Relaxed structures: Mg3Ga

The outermost plane of Ga on both faces of a (111) film of Mg3Ga was replaced by Al, Y or In. The film has 20 atoms in its cell. They relaxed, at the in-plane lattice that an earlier step gave it.

A (111) film of Mg3Ga, about 12 Å thick, relaxed in PBEsol:
20
Lattice="6.1 0 0 -3.05 5.2828 0 0 0 22.968" pbc="T T F"
Mg 4.575 0.861 6.419
Mg 0.017 3.531 6.419
Mg 3.033 3.531 6.419
Ga 1.525 0.88 6.589
Mg -0.003 1.763 8.978
Mg 3.053 1.763 8.978
Mg -1.525 4.398 8.978
Ga 1.525 4.402 8.974
Mg 0 0 11.484
Mg 3.05 0 11.484
Ga -1.525 2.641 11.484
Mg 1.525 2.641 11.484
Ga 1.525 0.88 13.994
Mg 4.575 0.884 13.99
Mg -0.003 3.52 13.99
Mg 3.053 3.52 13.99
Ga 1.525 4.402 16.379
Mg 0.017 1.751 16.548
Mg 3.033 1.751 16.548
Mg -1.525 4.422 16.548

A (111) film of Mg3Ga, about 12 Å thick, relaxed in r2SCAN:
20
Lattice="6.1 0 0 -3.05 5.2828 0 0 0 22.968" pbc="T T F"
Mg 4.575 0.859 6.43
Mg 0.019 3.533 6.43
Mg 3.031 3.533 6.43
Ga 1.525 0.88 6.58
Mg -0.002 1.762 8.982
Mg 3.052 1.762 8.982
Mg -1.525 4.399 8.982
Ga 1.525 4.402 8.963
Mg 0 0 11.484
Mg 3.05 0 11.484
Ga -1.525 2.641 11.484
Mg 1.525 2.641 11.484
Ga 1.525 0.88 14.005
Mg 4.575 0.883 13.986
Mg -0.002 3.52 13.986
Mg 3.052 3.52 13.986
Ga 1.525 4.402 16.388
Mg 0.019 1.75 16.538
Mg 3.031 1.75 16.538
Mg -1.525 4.424 16.538

A (111) film of Mg3Ga, about 12 Å thick, with Al for the outermost Ga, relaxed in PBEsol:
20
Lattice="6.1 0 0 -3.05 5.2828 0 0 0 23.1292" pbc="T T F"
Mg 4.575 0.862 6.499
Mg 0.016 3.531 6.499
Mg 3.034 3.531 6.499
Al 1.525 0.88 6.617
Mg -0.003 1.763 9.062
Mg 3.053 1.763 9.062
Mg -1.525 4.399 9.062
Ga 1.525 4.402 9.054
Mg 0 0 11.565
Mg 3.05 0 11.565
Ga -1.525 2.641 11.565
Mg 1.525 2.641 11.565
Ga 1.525 0.88 14.076
Mg 4.575 0.884 14.067
Mg -0.003 3.52 14.067
Mg 3.053 3.52 14.067
Al 1.525 4.402 16.512
Mg 0.016 1.752 16.631
Mg 3.034 1.752 16.631
Mg -1.525 4.421 16.631

A (111) film of Mg3Ga, about 12 Å thick, with Al for the outermost Ga, relaxed in r2SCAN:
20
Lattice="6.1 0 0 -3.05 5.2828 0 0 0 23.1292" pbc="T T F"
Mg 4.575 0.86 6.511
Mg 0.018 3.532 6.511
Mg 3.032 3.532 6.511
Al 1.525 0.88 6.598
Ga 1.525 4.402 9.048
Mg -0.001 1.762 9.063
Mg 3.051 1.762 9.063
Mg -1.525 4.401 9.063
Mg 0 0 11.565
Mg 3.05 0 11.565
Ga -1.525 2.641 11.565
Mg 1.525 2.641 11.565
Ga 1.525 0.88 14.081
Mg 4.575 0.882 14.066
Mg -0.001 3.521 14.066
Mg 3.051 3.521 14.066
Al 1.525 4.402 16.531
Mg 0.018 1.751 16.618
Mg 3.032 1.751 16.618
Mg -1.525 4.423 16.618

A (111) film of Mg3Ga, about 12 Å thick, with Y for the outermost Ga, relaxed in PBEsol:
20
Lattice="6.1 0 0 -3.05 5.2828 0 0 0 23.1292" pbc="T T F"
Y 1.525 0.88 5.945
Mg 4.575 0.873 6.601
Mg 0.007 3.526 6.601
Mg 3.043 3.526 6.601
Mg 0.018 1.751 9.021
Mg 3.032 1.751 9.021
Mg -1.525 4.423 9.021
Ga 1.525 4.402 9.141
Mg 0 0 11.565
Mg 3.05 0 11.565
Ga -1.525 2.641 11.565
Mg 1.525 2.641 11.565
Ga 1.525 0.88 13.988
Mg 4.575 0.86 14.108
Mg 0.018 3.532 14.108
Mg 3.032 3.532 14.108
Mg 0.007 1.757 16.529
Mg 3.043 1.757 16.529
Mg -1.525 4.41 16.529
Y 1.525 4.402 17.184

A (111) film of Mg3Ga, about 12 Å thick, with Y for the outermost Ga, relaxed in r2SCAN:
20
Lattice="6.1 0 0 -3.05 5.2828 0 0 0 23.1292" pbc="T T F"
Y 1.525 0.88 5.813
Mg 4.575 0.871 6.625
Mg 0.008 3.526 6.625
Mg 3.042 3.526 6.625
Mg 0.016 1.752 9.031
Mg 3.034 1.752 9.031
Mg -1.525 4.421 9.031
Ga 1.525 4.402 9.162
Mg 0 0 11.565
Mg 3.05 0 11.565
Ga -1.525 2.641 11.565
Mg 1.525 2.641 11.565
Ga 1.525 0.88 13.967
Mg 4.575 0.862 14.098
Mg 0.016 3.531 14.098
Mg 3.034 3.531 14.098
Mg 0.008 1.756 16.504
Mg 3.042 1.756 16.504
Mg -1.525 4.411 16.504
Y 1.525 4.402 17.316

A (111) film of Mg3Ga, about 12 Å thick, with In for the outermost Ga, relaxed in PBEsol:
20
Lattice="6.1 0 0 -3.05 5.2828 0 0 0 23.1292" pbc="T T F"
In 1.525 0.88 6.447
Mg 4.575 0.862 6.493
Mg 0.016 3.531 6.493
Mg 3.034 3.531 6.493
Ga 1.525 4.402 9.033
Mg -0.01 1.767 9.071
Mg 3.06 1.767 9.071
Mg -1.525 4.39 9.071
Mg 0 0 11.565
Mg 3.05 0 11.565
Ga -1.525 2.641 11.565
Mg 1.525 2.641 11.565
Ga 1.525 0.88 14.096
Mg 4.575 0.892 14.058
Mg -0.01 3.516 14.058
Mg 3.06 3.516 14.058
Mg 0.016 1.752 16.636
Mg 3.034 1.752 16.636
Mg -1.525 4.421 16.636
In 1.525 4.402 16.682

A (111) film of Mg3Ga, about 12 Å thick, with In for the outermost Ga, relaxed in r2SCAN:
20
Lattice="6.1 0 0 -3.05 5.2828 0 0 0 23.1292" pbc="T T F"
In 1.525 0.88 6.422
Mg 4.575 0.86 6.507
Mg 0.018 3.532 6.507
Mg 3.032 3.532 6.507
Ga 1.525 4.402 9.025
Mg -0.01 1.767 9.076
Mg 3.06 1.767 9.076
Mg -1.525 4.391 9.076
Mg 0 0 11.565
Mg 3.05 0 11.565
Ga -1.525 2.641 11.565
Mg 1.525 2.641 11.565
Ga 1.525 0.88 14.104
Mg 4.575 0.892 14.053
Mg -0.01 3.516 14.053
Mg 3.06 3.516 14.053
Mg 0.018 1.751 16.622
Mg 3.032 1.751 16.622
Mg -1.525 4.423 16.622
In 1.525 4.402 16.708
